Computed properties of C7H4I2Se (P21/m)

C7H4I2Se was derived from C7H4Br2O (P21/m) by replacing O by Se, then replacing Br by I.

r2SCAN+D3(BJ): meta-GGA DFT (our DFT code), gave the structure
HSE06+D3(BJ): hybrid DFT (our DFT code), relaxed for itself
rVV10: plane-wave DFT (our DFT code), relaxed for itself

Computing times, on virtual CPUs of a shared AMD EPYC server
Method | k-points | One run
r2SCAN+D3(BJ) (our DFT code) | 5×2×3 | 1.8 min on 1 CPU
rVV10 (our DFT code) | 5×2×3 | 69 s on 1 CPU
r2SCAN+D3(BJ)-ATM (our DFT code) | 5×2×3 | 69 s on 1 CPU
MS-PBEl (VASP) | 5×2×3 | not given
DD-RSH-CAM (VASP) | 3×1×2 | not given
HSE06+D3(BJ) (our DFT code) | 4×2×2 | 1.8 min on 2 CPUs
One run is the wall time to compute the 28-atom cell from scratch, at fixed geometry with those k-points, plus any analysis of its bands, orbitals and charges, which differs between methods. One run of DD-RSH-CAM (VASP) leaves out the run for its permittivity. Semilocal runs correct the energies, forces and stresses of HSE06+D3(BJ) (our DFT code) for a coarse k-mesh, and a single run's time leaves them out.

Spin-orbit coupling is left out of the properties listed below, though the crystal holds I. The formation energy's elemental references include diamond-cubic C and the I2 molecule. HSE06+D3(BJ) (our DFT code): In tests on layered crystals, this functional made a layer's own lattice about 1% too small, and put the layers about 3% too close. The HSE06+D3(BJ) k-mesh is coarse, which can put its gap about 0.05 eV off.

{"space_group": "P21/m (No. 11)", "abc_angstrom": [4.239, 14.863, 7.058], "angles": [90, 97.39, 90], "sites": [["H", "4f", 0.4124, 0.076, 0.4481], ["H", "4f", 0.5668, 0.1704, 0.2182], ["C", "2e", 0.1524, 0.25, 0.7192], ["C", "4f", 0.2409, 0.166, 0.6382], ["C", "4f", 0.3773, 0.1468, 0.4754], ["C", "4f", 0.4766, 0.2039, 0.3369], ["Se", "2e", 0.0593, 0.75, 0.0707], ["I", "4f", 0.1514, 0.0474, 0.7882]]}

Method | Band gap (eV) | Formation energy (eV/atom) | Volume per atom (Å³) | Bulk modulus (GPa)
r2SCAN+D3(BJ) | 0.82 | 0.175 | 15.75 | 12
HSE06+D3(BJ) | 1.41 | 0.210 | 15.37 | n/a
rVV10 | 0.59 | 0.119 | 15.60 | 15

In r2SCAN+D3(BJ) the valence edge is mainly Se p and I p; the conduction edge is mainly C p. The hybrid DD-RSH-CAM in the program VASP disagrees on the band gap, giving 2.09 eV.

At 0 K, rVV10 finds no imaginary vibration at the zone centre, though r2SCAN+D3(BJ)-ATM in our DFT code finds a vibration that is very soft or unstable. In r2SCAN+D3(BJ) it is unstable against its elements.